Computed properties of Co2Fe3 (C2/m)

Co2Fe3 was built from Mn2Fe3 (C2/m; itself made from Fe by substitution) by replacing Mn by Co.

Method
VASP relaxed the cell in PBE, with PBE PAW potentials (Fe, Co), a 500 eV cutoff, Gaussian smearing of 0.1 eV. A copy was also relaxed with the machine-learned potential MACE-MPA-0.

Computing times, on virtual CPUs of a shared server
Method | k-points | One run
PBE (VASP) | 9×9×14 | 3.2 min on 8 CPUs
MACE-MPA-0 | n/a | under 1 s on 1 CPU
One run is the wall time to compute the 5-atom cell from scratch, at fixed geometry with those k-points, plus any analysis of its bands, orbitals and charges, which differs between methods.

The density of states is a broadened average over interpolated bands, and can be 20% or more from the value at the Fermi level itself. Bulk Co2Fe3 was computed with parallel spins. At its relaxed geometry under PBE, the lower of two antiparallel starts ends about 100 meV per magnetic atom higher, and no other order was tried.

Structure
The crystal is monoclinic (C2/m). Its primitive cell in JSON:
{"lattice_angstrom": [[5.8554, -2.0029, -0.0069], [5.8554, 2.0029, -0.0069], [-0.3473, 0.0, 2.4447]], "species": ["Co", "Co", "Fe", "Fe", "Fe"], "fractional": [[0.6003, 0.6003, 0.3957], [0.3997, 0.3997, 0.6043], [0.0, 0.0, 0.0], [0.8002, 0.8002, 0.2053], [0.1998, 0.1998, 0.7947]]}

Properties
Property | Method and value
Formation energy (eV/atom) | PBE gives −0.021, MACE-MPA-0 gives −0.013
Spin moment per atom (μB) | PBE gives 2.24
Volume per atom (Å³) | PBE gives 11.47, MACE-MPA-0 gives 11.69
Bulk modulus (GPa) | MACE-MPA-0 gives 208
Density of states at E_F (states/eV per atom) | PBE gives 0.74

It has no band gap in PBE, and the states at the Fermi level are mainly Co d and Fe d.

Stability
At 0 K, MACE-MPA-0 finds no imaginary vibration in a supercell of 80 atoms.